Hexagonal HgZnSe2 from first principles

HgZnSe2 was built from HgZnS2 (P63mc; itself made from ZnS by substitution) by replacing S by Se.

How was it computed?
We optimised the atoms and lattice with plane-wave PBE in VASP, keeping the symmetry. We then ran the hybrid PBE0 (PySCF) and TASK (GPAW) on the result. For comparison we relaxed it with the machine-learned potential MACE-MPA-0+D3(BJ).

Computing times, on virtual CPUs of a shared server
Method | k-points | One run
PBE (VASP) | 7×7×2 | not given
TASK (GPAW) | 7×7×2 | 2.4 min on 2 CPUs
PBE0 (PySCF) | 4×4×1 | not given
MACE-MPA-0+D3(BJ) | n/a | under 1 s on 1 CPU
One run is the wall time to compute the 8-atom cell from scratch, at fixed geometry with those k-points, plus any analysis of its bands, orbitals and charges, which differs between methods.

Spin-orbit coupling is left out of the properties listed below, though the crystal holds Hg.

Where are the atoms?
The crystal is hexagonal (P63mc). Its primitive cell in fractional coordinates:
a, b, c = 4.233, 4.233, 13.955 Å; α, β, γ = 90°, 90°, 120°
Se 0.6667 0.3333 0.9463
Se 0.3333 0.6667 0.4463
Se 0 0 0.6761
Se 0 0 0.1761
Zn 0 0 0.4986
Zn 0 0 0.9986
Hg 0.6667 0.3333 0.754
Hg 0.3333 0.6667 0.254

Zn has 4 Se at 2.48 to 2.55 Å; Hg has 4 Se at 2.67 to 2.68 Å.

What does the calculation predict?
Property | Method and value
Band gap (eV) | PBE gives 0.00, PBE0 gives 1.10, TASK gives 0.87
Formation energy (eV/atom) | PBE gives −0.421, MACE-MPA-0+D3(BJ) gives −0.410
Volume per atom (Å³) | PBE gives 27.07, MACE-MPA-0+D3(BJ) gives 25.97
Bulk modulus (GPa) | PBE gives 48, MACE-MPA-0+D3(BJ) gives 53
Harmonic-mean electron mass (m_e) | TASK gives 0.084
Harmonic-mean hole mass (m_e) | TASK gives 0.23

It has no band gap in PBE.

What is known of its stability?
At 0 K, PBE finds no imaginary vibration at the zone centre.